Relaxed structures: B5PAs2Sb2

In B5PAs2Sb2, every As atom was replaced by N or Bi. Each began in the structure of B5PAs2Sb2, and the atoms and the lattice relaxed within its symmetry.

B5PAs2Sb2 (I-4m2), relaxed in SCAN+rVV10 (VASP):
{"group": "I-4m2", "cell": {"a": 3.466, "c": 24.717}, "sites": [["As", "4f", 0, 0.5, 0.0477], ["B", "2a", 0, 0, 0], ["B", "4e", 0, 0, 0.2074], ["B", "4e", 0, 0, 0.4053], ["P", "2c", 0, 0.5, 0.25], ["Sb", "4f", 0, 0.5, 0.6507]]}

B5PAs2Sb2 (I-4m2), relaxed in vdW-DF (SIESTA):
{"group": "I-4m2", "cell": {"a": 3.556, "c": 25.299}, "sites": [["As", "4f", 0, 0.5, 0.048], ["B", "2a", 0, 0, 0], ["B", "4e", 0, 0, 0.2069], ["B", "4e", 0, 0, 0.4043], ["P", "2c", 0, 0.5, 0.25], ["Sb", "4f", 0, 0.5, 0.651]]}

B5PN2Sb2 (I-4m2), unstable to distortion according to a learned potential, relaxed in PBEsol (VASP):
{"group": "I-4m2", "cell": {"a": 3.161, "c": 22.478}, "sites": [["B", "2a", 0, 0, 0], ["B", "4e", 0, 0, 0.2017], ["B", "4e", 0, 0, 0.4304], ["N", "4f", 0, 0.5, 0.0339], ["P", "2c", 0, 0.5, 0.25], ["Sb", "4f", 0, 0.5, 0.6361]]}

B5PN2Sb2 (I-4m2), unstable to distortion according to a learned potential, relaxed in SCAN+rVV10 (VASP):
{"group": "I-4m2", "cell": {"a": 3.171, "c": 22.534}, "sites": [["B", "2a", 0, 0, 0], ["B", "4e", 0, 0, 0.2021], ["B", "4e", 0, 0, 0.4291], ["N", "4f", 0, 0.5, 0.0343], ["P", "2c", 0, 0.5, 0.25], ["Sb", "4f", 0, 0.5, 0.6366]]}

B5PN2Sb2 (I-4m2), unstable to distortion according to a learned potential, relaxed in vdW-DF (SIESTA):
{"group": "I-4m2", "cell": {"a": 3.237, "c": 22.957}, "sites": [["B", "2a", 0, 0, 0], ["B", "4e", 0, 0, 0.2016], ["B", "4e", 0, 0, 0.4281], ["N", "4f", 0, 0.5, 0.0348], ["P", "2c", 0, 0.5, 0.25], ["Sb", "4f", 0, 0.5, 0.6367]]}

B5PBi2Sb2 (I-4m2), relaxed in PBEsol (VASP):
{"group": "I-4m2", "cell": {"a": 3.653, "c": 26.032}, "sites": [["B", "2a", 0, 0, 0], ["B", "4e", 0, 0, 0.2106], ["B", "4e", 0, 0, 0.391], ["Bi", "4f", 0, 0.5, 0.0542], ["P", "2c", 0, 0.5, 0.25], ["Sb", "4f", 0, 0.5, 0.659]]}

B5PBi2Sb2 (I-4m2), relaxed in SCAN+rVV10 (VASP):
{"group": "I-4m2", "cell": {"a": 3.659, "c": 26.123}, "sites": [["B", "2a", 0, 0, 0], ["B", "4e", 0, 0, 0.2103], ["B", "4e", 0, 0, 0.3911], ["Bi", "4f", 0, 0.5, 0.054], ["P", "2c", 0, 0.5, 0.25], ["Sb", "4f", 0, 0.5, 0.6587]]}

B5PBi2Sb2 (I-4m2), relaxed in vdW-DF (SIESTA):
{"group": "I-4m2", "cell": {"a": 3.759, "c": 26.804}, "sites": [["B", "2a", 0, 0, 0], ["B", "4e", 0, 0, 0.2098], ["B", "4e", 0, 0, 0.3906], ["Bi", "4f", 0, 0.5, 0.0542], ["P", "2c", 0, 0.5, 0.25], ["Sb", "4f", 0, 0.5, 0.6589]]}
